Relaxed structures: V2GaC

The amount of Y in V2GaC was varied, by putting it in place of one V atom in cells of 32 and 8 atoms. In each cell the atoms and the lattice relaxed.

V2GaC (P63/mmc), relaxed in vdW-DF-cx (SIESTA):
{"group": "P6_3/mmc", "cell": {"a": 2.917, "c": 12.821}, "sites": [["C", "2a", 0, 0, 0], ["Ga", "2c", "1/3", "2/3", 0.25], ["V", "4f", "1/3", "2/3", 0.5859]]}

Y substituting for V in V2GaC (P63/mmc), 6.25% Y, relaxed in r2SCAN (our DFT code):
{"group": "P3m1", "cell": {"a": 5.91, "c": 12.966}, "sites": [["C", "1b", "1/3", "2/3", 0.0033], ["C", "1b", "1/3", "2/3", 0.4966], ["C", "3d", 0.3311, 0.1655, 0.0026], ["C", "3d", 0.3448, 0.1724, 0.4904], ["Ga", "1a", 0, 0, 0.2482], ["Ga", "1c", "2/3", "1/3", 0.7473], ["Ga", "3d", 0.0039, 0.5019, 0.2473], ["Ga", "3d", 0.1831, 0.3662, 0.7616], ["V", "1a", 0, 0, 0.9149], ["V", "1c", "2/3", "1/3", 0.0879], ["V", "1c", "2/3", "1/3", 0.404], ["V", "3d", 0.1659, 0.3317, 0.0863], ["V", "3d", 0.167, 0.334, 0.4098], ["V", "3d", 0.5013, 0.0025, 0.9212], ["V", "3d", 0.5025, 0.005, 0.5782], ["Y", "1a", 0, 0, 0.6057]]}

Y substituting for V in V2GaC (P63/mmc), 6.25% Y, relaxed in PBEsol (our DFT code):
{"group": "P3m1", "cell": {"a": 5.871, "c": 12.909}, "sites": [["C", "1b", "1/3", "2/3", 0.0033], ["C", "1b", "1/3", "2/3", 0.4966], ["C", "3d", 0.3313, 0.1657, 0.0027], ["C", "3d", 0.3439, 0.172, 0.4906], ["Ga", "1a", 0, 0, 0.2483], ["Ga", "1c", "2/3", "1/3", 0.7475], ["Ga", "3d", 0.0034, 0.5017, 0.2473], ["Ga", "3d", 0.182, 0.364, 0.7613], ["V", "1a", 0, 0, 0.9156], ["V", "1c", "2/3", "1/3", 0.0877], ["V", "1c", "2/3", "1/3", 0.4042], ["V", "3d", 0.166, 0.332, 0.0864], ["V", "3d", 0.1671, 0.3343, 0.4099], ["V", "3d", 0.5012, 0.0023, 0.921], ["V", "3d", 0.5025, 0.005, 0.5781], ["Y", "1a", 0, 0, 0.6048]]}

Y substituting for V in V2GaC (P63/mmc), 6.25% Y, relaxed in r2SCAN+SOC (our DFT code):
{"group": "P3m1", "cell": {"a": 5.91, "c": 12.965}, "sites": [["C", "1b", "1/3", "2/3", 0.0033], ["C", "1b", "1/3", "2/3", 0.4966], ["C", "3d", 0.3311, 0.1655, 0.0026], ["C", "3d", 0.3448, 0.1724, 0.4904], ["Ga", "1a", 0, 0, 0.2482], ["Ga", "1c", "2/3", "1/3", 0.7473], ["Ga", "3d", 0.0039, 0.5019, 0.2473], ["Ga", "3d", 0.1831, 0.3663, 0.7616], ["V", "1a", 0, 0, 0.9149], ["V", "1c", "2/3", "1/3", 0.0879], ["V", "1c", "2/3", "1/3", 0.404], ["V", "3d", 0.1659, 0.3317, 0.0863], ["V", "3d", 0.167, 0.334, 0.4098], ["V", "3d", 0.5013, 0.0025, 0.9212], ["V", "3d", 0.5025, 0.005, 0.5782], ["Y", "1a", 0, 0, 0.6057]]}

Y substituting for V in V2GaC (P63/mmc), 6.25% Y, relaxed in HSE06 (our DFT code):
{"group": "P3m1", "cell": {"a": 5.864, "c": 12.961}, "sites": [["C", "1b", "1/3", "2/3", 0.0032], ["C", "1b", "1/3", "2/3", 0.4968], ["C", "3d", 0.3304, 0.1652, 0.0029], ["C", "3d", 0.3453, 0.1727, 0.4901], ["Ga", "1a", 0, 0, 0.2481], ["Ga", "1c", "2/3", "1/3", 0.7471], ["Ga", "3d", 0.003, 0.5015, 0.2471], ["Ga", "3d", 0.181, 0.362, 0.7625], ["V", "1a", 0, 0, 0.9163], ["V", "1c", "2/3", "1/3", 0.0869], ["V", "1c", "2/3", "1/3", 0.4038], ["V", "3d", 0.1658, 0.3316, 0.0856], ["V", "3d", 0.167, 0.3339, 0.4104], ["V", "3d", 0.5017, 0.0033, 0.9223], ["V", "3d", 0.503, 0.006, 0.577], ["Y", "1a", 0, 0, 0.6043]]}

Y substituting for V in V2GaC (P63/mmc), 25% Y, relaxed in r2SCAN (our DFT code):
8
Lattice="3.0478 0 0 -1.5239 2.6395 0 0 0 13.5348" pbc="T T T"
C 0 0 0.151
V 1.524 0.88 1.199
Ga 0 1.76 3.262
V 1.524 0.88 5.318
C 0 0 6.307
Y 0 1.76 7.937
Ga 1.524 0.88 10.536
V 0 1.76 12.662

Y substituting for V in V2GaC (P63/mmc), 25% Y, relaxed in PBEsol (our DFT code):
8
Lattice="3.0156 0 0 -1.5078 2.6116 0 0 0 13.5218" pbc="T T T"
C 0 0 0.154
V 1.508 0.871 1.204
Ga 0 1.741 3.261
V 1.508 0.871 5.31
C 0 0 6.303
Y 0 1.741 7.922
Ga 1.508 0.871 10.524
V 0 1.741 12.647

Y substituting for V in V2GaC (P63/mmc), 25% Y, relaxed in r2SCAN+SOC (our DFT code):
8
Lattice="3.0479 0 0 -1.524 2.6396 0 0 0 13.533" pbc="T T T"
C 0 0 0.151
V 1.524 0.88 1.199
Ga 0 1.76 3.262
V 1.524 0.88 5.317
C 0 0 6.306
Y 0 1.76 7.936
Ga 1.524 0.88 10.534
V 0 1.76 12.66

Y substituting for V in V2GaC (P63/mmc), 25% Y, relaxed in HSE06 (our DFT code):
8
Lattice="3.035 0 0 -1.5175 2.6284 0 0 0 13.4958" pbc="T T T"
C 0 0 0.159
V 1.517 0.876 1.182
Ga 0 1.752 3.248
V 1.517 0.876 5.293
C 0 0 6.276
Y 0 1.752 7.898
Ga 1.517 0.876 10.518
V 0 1.752 12.66

Y substituting for V in V2GaC (P63/mmc), 25% Y, relaxed in vdW-DF-cx (SIESTA):
8
Lattice="3.0399 0 0 -1.5199 2.6326 0 0 0 13.5736" pbc="T T T"
C 0 0 0.148
V 1.52 0.878 1.201
Ga 0 1.755 3.274
V 1.52 0.878 5.343
C 0 0 6.34
Y 0 1.755 7.959
Ga 1.52 0.878 10.555
V 0 1.755 12.688
